AlGaB4 (C2/m)

This crystal was derived from AlB2 (P6/mmm) by replacing 50% of the Al by Ga in an ordered pattern, then rearranging the Ga and Al atoms into a pattern of space group C2/m.

The geometry is from r2SCAN (VASP, 520 eV cutoff) under symmetry constraints. Values from PBEsol (GPAW) and the machine-learned potential SevenNet-l3i5 follow a separate relaxation.

Computing times, on virtual CPUs of a shared Intel Xeon server
Method | k-points | One run
r2SCAN (VASP) | 7×7×7 | not given
r2SCAN (GPAW) | 7×7×7 | 10 min on 8 CPUs
PBEsol (GPAW) | 7×7×7 | 3.9 min on 8 CPUs
HSE06 (VASP) | 6×6×6 | not given
SevenNet-l3i5 | n/a | 2.4 s on 1 CPU
One run is the wall time to compute the 24-atom cell from scratch, at fixed geometry with those k-points, plus any analysis of its bands, orbitals and charges, which differs between methods. HSE06 (VASP) takes its exact exchange from every second k-point along each axis.

The density of states is a broadened average over interpolated bands, and can be 20% or more from the value at the Fermi level itself.

Property | r2SCAN | PBEsol | SevenNet-l3i5
Formation energy (eV/atom) | 0.199 | 0.144 | 0.163
Volume per atom (Å³) | 8.91 | 8.94 | 9.04
Density of states within 0.4 eV of E_F (states/eV per atom) | 0.13 | 0.14 | n/a

It has no band gap in r2SCAN. It has none in HSE06 either.

At 0 K, SevenNet-l3i5 finds it unstable against strain. In r2SCAN another ordering, of space group Fmm2, lies 8 meV/atom lower.

Monoclinic, C2/m (No. 12), with a = 6.061 Å, b = 13.457 Å, c = 6.059 Å, β = 120.0°
B 8j (0.332, 0.1247, 0.167), 8j (0.169, 0.3734, 0.335), 8j (0.336, 0.3766, 0.169), 8j (0.166, 0.1257, 0.334)
Ga 4g (0, 0.2508, 0), 2d (0, 1/2, 1/2), 2b (0, 1/2, 0)
Al 2c (0, 0, 1/2), 4h (0, 0.2509, 1/2), 2a (0, 0, 0)